ScZrRhCu (F-43m)

The starting structure is a calculated one from the Alexandria database (agm001343803).

Method
r2SCAN: meta-GGA DFT (our DFT code), gave the structure
HSE06: hybrid DFT (our DFT code), relaxed for itself
PBEsol: plane-wave DFT (our DFT code), relaxed for itself
LDA+SOC: plane-wave DFT (GPAW), at the r2SCAN geometry

Computing times, on virtual CPUs of a shared Intel Xeon server
Method | k-points | One run
r2SCAN (our DFT code) | 10×10×10 | 99 s on 1 CPU
r2SCAN (VASP) | 10×10×10 | not given
PBEsol (our DFT code) | 10×10×10 | 47 s on 1 CPU
LDA+SOC (GPAW) | 10×10×10 | not given
r2SCAN (our DFT code, second run) | 10×10×10 | 85 s on 1 CPU
HSE06 (our DFT code) | 8×8×8 | 1.7 min on 4 CPUs
HISS (our DFT code) | 8×8×8 | 1.7 min on 4 CPUs
PBEsol+DMFT (w2dynamics) | 14×14×14 | not given
One run is the wall time to compute the 4-atom cell from scratch, at fixed geometry with those k-points, plus any analysis of its bands, orbitals and charges, which differs between methods. DMFT's k-points and times are for primitive cells, which can have fewer atoms, and one run covers its bands and all the iterations of its loop.

HSE06 tends to make a metal's bands too wide and its moments too large, so a GGA is often nearer to measurement. The density of states is a broadened average over interpolated bands, and can be 20% or more from the value at the Fermi level itself. The k-mesh alone can make changes of about 3% in the density of states, so its trend here is hardly resolved.

Structure
data_ScZrRhCu
_symmetry_space_group_name_H-M 'F-43m'
_symmetry_Int_Tables_number 216
_cell_length_a 6.503
_cell_length_b 6.503
_cell_length_c 6.503
_cell_angle_alpha 90
_cell_angle_beta 90
_cell_angle_gamma 90
loop_
_atom_site_label
_atom_site_fract_x
_atom_site_fract_y
_atom_site_fract_z
Sc1 0 0 0
Cu1 0.25 0.25 0.75
Zr1 0 0 0.5
Rh1 0.25 0.25 0.25

Stability
At 0 K, r2SCAN finds no imaginary vibration at the zone centre.

Properties
Formation energy (eV/atom): r2SCAN gives −0.575, HSE06 gives −0.643, PBEsol gives −0.530
Volume per atom (Å³): r2SCAN gives 17.19, HSE06 gives 17.27, PBEsol gives 16.76
Bulk modulus (GPa): HSE06 gives 135, PBEsol gives 140
Density of states at E_F (states/eV per atom): r2SCAN gives 0.69, HSE06 gives 0.57, PBEsol gives 0.75, LDA+SOC gives 0.78
Shear modulus (GPa): HSE06 gives 44, PBEsol gives 41
Debye temperature from elasticity (K): HSE06 gives 319, PBEsol gives 306

It has no band gap in r2SCAN. It has none in HSE06 or HISS either. Dynamical mean-field theory (PBEsol+DMFT in w2dynamics; U = 4.5 eV and J = 0.67 eV on Rh d) describes the paramagnet at 600 K. Such results depend on U and J. The paramagnet is a Fermi liquid. It has a mass enhancement of 1.0 and no large unscreened d moment.